Crystal record: Zr3Mn3Bi2 (R32)

This crystal was modelled from Zr3Mo3Bi2 (R32; itself made from Nb3Sb by substitution) by replacing Mo by Mn.

How was it computed?
The DFT code relaxed the cell in PBE, with the DFT code's soft PAW datasets, plane waves to 420 eV, Gaussian smearing of 0.1 eV. That geometry also served for r2SCAN. A copy was also relaxed with the machine-learned potential SevenNet-0.

Computing times, on virtual CPUs of a shared Intel Xeon (Granite Rapids) server
Method | k-points | One run
PBE | 7×7×7 | 2.8 min on 2 CPUs
r2SCAN | 7×7×7 | 3.3 min on 2 CPUs
SevenNet-0 | n/a | under 1 s on 1 CPU
One run is the wall time to compute the 8-atom cell from scratch, at fixed geometry with those k-points, plus any analysis of its bands, orbitals and charges, which differs between methods.

The density of states is a broadened average over interpolated bands, and can be 20% or more from the value at the Fermi level itself. The formation energy's elemental references include antiferromagnetic fcc Mn. Bulk Zr3Mn3Bi2 was computed with parallel spins. At its relaxed geometry under PBE, the lower of two antiparallel starts ends about 55 meV per magnetic atom higher, and no other order was tried.

Where are the atoms?
The crystal is trigonal (R32). Its primitive cell in POSCAR format:
Zr3Mn3Bi2
1.0
3.9322 -2.2703 2.9684
0 4.5405 2.9684
-3.9322 -2.2703 2.9684
Zr Mn Bi
3 3 2
Direct
0.7604 0 0.2396
0 0.2396 0.7604
0.2396 0.7604 0
0.8068 0.5 0.1932
0.5 0.1932 0.8068
0.1932 0.8068 0.5
0.2865 0.2865 0.2865
0.7135 0.7135 0.7135

What is known of its stability?
At 0 K, SevenNet-0 finds no imaginary vibration in a supercell of 64 atoms. In PBE it is unstable against its elements.

What does the calculation predict?
Property | PBE | SevenNet-0 | r2SCAN
Formation energy (eV/atom) | 0.093 | 0.071 | n/a
Spin moment per atom (μB) | 0.76 | n/a | 0.95
Volume per atom (Å³) | 19.87 | 19.68 | n/a
Bulk modulus (GPa) | n/a | 86 | n/a
Density of states at E_F (states/eV per atom) | 1.06 | n/a | 0.82

It has no band gap in PBE, and the states at the Fermi level are mainly Mn d and Zr d.